Relaxed structures: Tl2Ni3Se4

In Tl2Ni3Se4, every Ni atom was replaced by Mn, Cu or Pd. Each began in the structure of Tl2Ni3Se4, and the atoms and the lattice relaxed within its symmetry.

Tl2Ni3Se4 (Fmmm), relaxed in PBEsol (GPAW):
{"group": "Fmmm", "cell": {"a": 5.913, "b": 10.537, "c": 12.097}, "sites": [["Ni", "4a", 0, 0, 0], ["Ni", "8e", 0.25, 0.25, 0], ["Se", "16m", 0, 0.1637, 0.1268], ["Tl", "8i", 0, 0, 0.3649]]}

Tl2Pd3Se4 (Fmmm), held on the lattice of Tl2Ni3Se4, relaxed in PBEsol (GPAW):
{"group": "Fmmm", "cell": {"a": 5.912, "b": 10.525, "c": 12.107}, "sites": [["Pd", "4a", 0, 0, 0], ["Pd", "8e", 0.25, 0.25, 0], ["Se", "16m", 0, 0.1633, 0.1438], ["Tl", "8i", 0, 0, 0.3677]]}
